Relaxed structures: Be4FeSi

In Be4FeSi, one Fe atom in 8 was replaced by Mn, Ru or Re. All runs used one cell of 48 atoms, in which the atoms and the lattice relaxed.

Be4FeSi (F-43m), relaxed in PBEsol (our DFT code):
{"group": "F-43m", "cell": {"a": 5.805}, "sites": [["Be", "16e", 0.1257, 0.1257, 0.3743], ["Fe", "4a", 0, 0, 0], ["Si", "4d", 0.25, 0.25, 0.75]]}

Be4FeSi (F-43m), relaxed in LDA (GPAW):
{"group": "F-43m", "cell": {"a": 5.762}, "sites": [["Be", "16e", 0.1257, 0.1257, 0.3743], ["Fe", "4a", 0, 0, 0], ["Si", "4d", 0.25, 0.25, 0.75]]}

Be4FeSi (F-43m), relaxed in HSE06 (VASP):
{"group": "F-43m", "cell": {"a": 5.788}, "sites": [["Be", "16e", 0.1257, 0.1257, 0.3743], ["Fe", "4a", 0, 0, 0], ["Si", "4d", 0.25, 0.25, 0.75]]}

Mn substituting for Fe in Be4FeSi (F-43m), 1 in 8, relaxed in r2SCAN (our DFT code):
{"group": "F-43m", "cell": {"a": 11.631}, "sites": [["Be", "16e", 0.187, 0.187, 0.313], ["Be", "16e", 0.1871, 0.1871, 0.8129], ["Be", "48h", 0.063, 0.063, 0.3131], ["Be", "48h", 0.063, 0.063, 0.813], ["Fe", "4b", 0, 0, 0.5], ["Fe", "24g", 0.0001, 0.25, 0.75], ["Mn", "4a", 0, 0, 0], ["Si", "16e", 0.1245, 0.1245, 0.1245], ["Si", "16e", 0.1252, 0.1252, 0.6252]]}

Mn substituting for Fe in Be4FeSi (F-43m), 1 in 8, relaxed in PBEsol (our DFT code):
{"group": "F-43m", "cell": {"a": 11.623}, "sites": [["Be", "16e", 0.187, 0.187, 0.313], ["Be", "16e", 0.1871, 0.1871, 0.8129], ["Be", "48h", 0.063, 0.063, 0.813], ["Be", "48h", 0.063, 0.063, 0.3131], ["Fe", "4b", 0, 0, 0.5], ["Fe", "24g", 0.0001, 0.25, 0.75], ["Mn", "4a", 0, 0, 0], ["Si", "16e", 0.1245, 0.1245, 0.1245], ["Si", "16e", 0.1252, 0.1252, 0.6252]]}

Mn substituting for Fe in Be4FeSi (F-43m), 1 in 8, relaxed in LDA (GPAW):
{"group": "F-43m", "cell": {"a": 11.536}, "sites": [["Be", "16e", 0.187, 0.187, 0.313], ["Be", "16e", 0.1871, 0.1871, 0.8129], ["Be", "48h", 0.063, 0.063, 0.3132], ["Be", "48h", 0.063, 0.063, 0.813], ["Fe", "4b", 0, 0, 0.5], ["Fe", "24g", 0.0001, 0.25, 0.75], ["Mn", "4a", 0, 0, 0], ["Si", "16e", 0.1245, 0.1245, 0.1245], ["Si", "16e", 0.1252, 0.1252, 0.6252]]}

Mn substituting for Fe in Be4FeSi (F-43m), 1 in 8, relaxed in HSE06 (VASP):
{"group": "F-43m", "cell": {"a": 11.585}, "sites": [["Be", "16e", 0.1871, 0.1871, 0.3129], ["Be", "16e", 0.1872, 0.1872, 0.8128], ["Be", "48h", 0.0631, 0.0631, 0.3131], ["Be", "48h", 0.0631, 0.0631, 0.813], ["Fe", "4b", 0, 0, 0.5], ["Fe", "24g", 0.0001, 0.25, 0.75], ["Mn", "4a", 0, 0, 0], ["Si", "16e", 0.1246, 0.1246, 0.1246], ["Si", "16e", 0.1252, 0.1252, 0.6252]]}

Ru substituting for Fe in Be4FeSi (F-43m), 1 in 8, relaxed in r2SCAN (our DFT code):
{"group": "F-43m", "cell": {"a": 11.669}, "sites": [["Be", "16e", 0.187, 0.187, 0.313], ["Be", "16e", 0.1875, 0.1875, 0.8125], ["Be", "48h", 0.0628, 0.0628, 0.3133], ["Be", "48h", 0.0636, 0.0636, 0.8108], ["Fe", "4b", 0, 0, 0.5], ["Fe", "24g", 0.0002, 0.25, 0.25], ["Ru", "4a", 0, 0, 0], ["Si", "16e", 0.1248, 0.1248, 0.6248], ["Si", "16e", 0.1268, 0.1268, 0.1268]]}

Ru substituting for Fe in Be4FeSi (F-43m), 1 in 8, relaxed in PBEsol (our DFT code):
{"group": "F-43m", "cell": {"a": 11.658}, "sites": [["Be", "16e", 0.187, 0.187, 0.313], ["Be", "16e", 0.1875, 0.1875, 0.8125], ["Be", "48h", 0.0628, 0.0628, 0.3133], ["Be", "48h", 0.0636, 0.0636, 0.8109], ["Fe", "4b", 0, 0, 0.5], ["Fe", "24g", 0.0003, 0.25, 0.25], ["Ru", "4a", 0, 0, 0], ["Si", "16e", 0.1248, 0.1248, 0.6248], ["Si", "16e", 0.1268, 0.1268, 0.1268]]}

Ru substituting for Fe in Be4FeSi (F-43m), 1 in 8, relaxed in LDA (GPAW):
{"group": "F-43m", "cell": {"a": 11.572}, "sites": [["Be", "16e", 0.187, 0.187, 0.313], ["Be", "16e", 0.1875, 0.1875, 0.8125], ["Be", "48h", 0.0628, 0.0628, 0.3133], ["Be", "48h", 0.0637, 0.0637, 0.8108], ["Fe", "4b", 0, 0, 0.5], ["Fe", "24g", 0.0003, 0.25, 0.25], ["Ru", "4a", 0, 0, 0], ["Si", "16e", 0.1248, 0.1248, 0.6248], ["Si", "16e", 0.1269, 0.1269, 0.1269]]}

Ru substituting for Fe in Be4FeSi (F-43m), 1 in 8, relaxed in HSE06 (VASP):
{"group": "F-43m", "cell": {"a": 11.626}, "sites": [["Be", "16e", 0.187, 0.187, 0.313], ["Be", "16e", 0.1874, 0.1874, 0.8126], ["Be", "48h", 0.0628, 0.0628, 0.3134], ["Be", "48h", 0.0637, 0.0637, 0.8107], ["Fe", "4b", 0, 0, 0.5], ["Fe", "24g", 0.0002, 0.25, 0.25], ["Ru", "4a", 0, 0, 0], ["Si", "16e", 0.1247, 0.1247, 0.6248], ["Si", "16e", 0.127, 0.127, 0.127]]}

Re substituting for Fe in Be4FeSi (F-43m), 1 in 8, relaxed in r2SCAN (our DFT code):
{"group": "F-43m", "cell": {"a": 11.692}, "sites": [["Be", "16e", 0.1867, 0.1867, 0.3133], ["Be", "16e", 0.1875, 0.1875, 0.8125], ["Be", "48h", 0.0629, 0.0629, 0.3138], ["Be", "48h", 0.0638, 0.0638, 0.8108], ["Fe", "4b", 0, 0, 0.5], ["Fe", "24g", 0.0003, 0.25, 0.25], ["Re", "4a", 0, 0, 0], ["Si", "16e", 0.125, 0.125, 0.625], ["Si", "16e", 0.1267, 0.1267, 0.1267]]}

Re substituting for Fe in Be4FeSi (F-43m), 1 in 8, relaxed in PBEsol (our DFT code):
{"group": "F-43m", "cell": {"a": 11.682}, "sites": [["Be", "16e", 0.1867, 0.1867, 0.3133], ["Be", "16e", 0.1875, 0.1875, 0.8125], ["Be", "48h", 0.0629, 0.0629, 0.3138], ["Be", "48h", 0.0638, 0.0638, 0.8109], ["Fe", "4b", 0, 0, 0.5], ["Fe", "24g", 0.0003, 0.25, 0.25], ["Re", "4a", 0, 0, 0], ["Si", "16e", 0.125, 0.125, 0.625], ["Si", "16e", 0.1268, 0.1268, 0.1268]]}

Re substituting for Fe in Be4FeSi (F-43m), 1 in 8, relaxed in LDA (GPAW):
{"group": "F-43m", "cell": {"a": 11.597}, "sites": [["Be", "16e", 0.1867, 0.1867, 0.3133], ["Be", "16e", 0.1875, 0.1875, 0.8125], ["Be", "48h", 0.0629, 0.3138, 0.0629], ["Be", "48h", 0.0639, 0.0639, 0.8108], ["Fe", "4b", 0, 0, 0.5], ["Fe", "24g", 0.0003, 0.25, 0.25], ["Re", "4a", 0, 0, 0], ["Si", "16e", 0.125, 0.125, 0.625], ["Si", "16e", 0.1269, 0.1269, 0.1269]]}

Re substituting for Fe in Be4FeSi (F-43m), 1 in 8, relaxed in HSE06 (VASP):
{"group": "F-43m", "cell": {"a": 11.648}, "sites": [["Be", "16e", 0.1868, 0.1868, 0.3132], ["Be", "16e", 0.1876, 0.1876, 0.8124], ["Be", "48h", 0.0629, 0.0629, 0.3138], ["Be", "48h", 0.0641, 0.0641, 0.8106], ["Fe", "4b", 0, 0, 0.5], ["Fe", "24g", 0.0002, 0.25, 0.25], ["Re", "4a", 0, 0, 0], ["Si", "16e", 0.125, 0.125, 0.625], ["Si", "16e", 0.127, 0.127, 0.127]]}
